Relaxed structures: PtCu3

In PtCu3, every Cu atom was replaced by Fe, Ni or Ag. Each began in the structure of PtCu3, and the atoms and the lattice relaxed within its symmetry.

PtNi3 (Pm-3m), held on the lattice of PtCu3, spin-polarized, relaxed in PBEsol (VASP):
{"group": "Pm-3m", "cell": {"a": 3.668}, "sites": [["Ni", "3c", 0, 0.5, 0.5], ["Pt", "1a", 0, 0, 0]]}
